Relaxed structures: ThTe3

In a sheet of ThTe3, every Th atom was replaced by Sc, La or Lu. Each began in the structure of ThTe3, and the atoms and the in-plane lattice relaxed within its symmetry.

A sheet of ThTe3, relaxed in r2SCAN:
8
Lattice="4.4446 0 0 0 6.2888 0 0 0 20.2288" pbc="T T F"
Te 1.111 0.195 6.595
Te 1.111 2.949 6.595
Th 3.333 1.572 8.459
Te 3.333 4.717 9.459
Te 1.111 1.572 10.769
Th 1.111 4.717 11.77
Te 3.333 3.34 13.634
Te 3.333 6.093 13.634

A sheet of ThTe3, relaxed in PBEsol:
8
Lattice="4.3678 0 0 0 6.1441 0 0 0 20.2288" pbc="T T F"
Te 1.092 0.141 6.672
Te 1.092 2.931 6.672
Th 3.276 1.536 8.488
Te 3.276 4.608 9.431
Te 1.092 1.536 10.798
Th 1.092 4.608 11.741
Te 3.276 3.213 13.556
Te 3.276 6.003 13.556

A sheet of ScTe3, relaxed in r2SCAN:
8
Lattice="3.7603 0 0 0 6.0778 0 0 0 19.8382" pbc="T T F"
Te 0.94 0.17 6.342
Te 0.94 2.869 6.342
Sc 2.82 1.519 8.306
Te 2.82 4.558 9.317
Te 0.94 1.519 10.521
Sc 0.94 4.558 11.532
Te 2.82 3.209 13.496
Te 2.82 5.908 13.496

A sheet of ScTe3, relaxed in PBEsol:
8
Lattice="3.6232 0 0 0 5.9069 0 0 0 19.8382" pbc="T T F"
Te 0.906 0.097 6.358
Te 0.906 2.857 6.358
Sc 2.717 1.477 8.294
Te 2.717 4.43 9.302
Te 0.906 1.477 10.536
Sc 0.906 4.43 11.544
Te 2.717 3.05 13.48
Te 2.717 5.81 13.48

A sheet of LaTe3, relaxed in r2SCAN:
8
Lattice="4.1198 0 0 0 6.4281 0 0 0 20.2186" pbc="T T F"
Te 1.03 0.261 6.195
Te 1.03 2.953 6.195
La 3.09 1.607 8.469
Te 3.09 4.821 9.258
Te 1.03 1.607 10.961
La 1.03 4.821 11.749
Te 3.09 3.475 14.023
Te 3.09 6.167 14.023

A sheet of LaTe3, relaxed in PBEsol:
8
Lattice="3.9639 0 0 0 6.2839 0 0 0 20.2186" pbc="T T F"
Te 0.991 0.213 6.267
Te 0.991 2.929 6.267
La 2.973 1.571 8.499
Te 2.973 4.713 9.195
Te 0.991 1.571 11.024
La 0.991 4.713 11.719
Te 2.973 3.355 13.952
Te 2.973 6.071 13.952

A sheet of LuTe3, relaxed in r2SCAN:
8
Lattice="3.8604 0 0 0 6.1437 0 0 0 20.0177" pbc="T T F"
Te 0.965 0.184 6.323
Te 0.965 2.888 6.323
Lu 2.895 1.536 8.383
Te 2.895 4.608 9.338
Te 0.965 1.536 10.679
Lu 0.965 4.608 11.635
Te 2.895 3.255 13.694
Te 2.895 5.96 13.694

A sheet of LuTe3, relaxed in PBEsol:
8
Lattice="3.7542 0 0 0 5.9726 0 0 0 20.0177" pbc="T T F"
Te 0.939 0.115 6.369
Te 0.939 2.871 6.369
Lu 2.816 1.493 8.378
Te 2.816 4.479 9.323
Te 0.939 1.493 10.695
Lu 0.939 4.479 11.639
Te 2.816 3.102 13.648
Te 2.816 5.857 13.648

A sheet of LaTe3, held on the lattice of ThTe3, relaxed in r2SCAN:
8
Lattice="4.4438 0 0 0 6.3067 0 0 0 20.2288" pbc="T T F"
Te 1.111 0.23 6.377
Te 1.111 2.923 6.377
La 3.333 1.577 8.526
Te 3.333 4.73 9.32
Te 1.111 1.577 10.909
La 1.111 4.73 11.703
Te 3.333 3.384 13.852
Te 3.333 6.076 13.852

A sheet of LaTe3, held on the lattice of ThTe3, relaxed in PBEsol:
8
Lattice="4.3655 0 0 0 6.1765 0 0 0 20.2288" pbc="T T F"
Te 1.091 0.175 6.547
Te 1.091 2.913 6.547
La 3.274 1.544 8.554
Te 3.274 4.632 9.261
Te 1.091 1.544 10.967
La 1.091 4.632 11.675
Te 3.274 3.264 13.682
Te 3.274 6.001 13.682
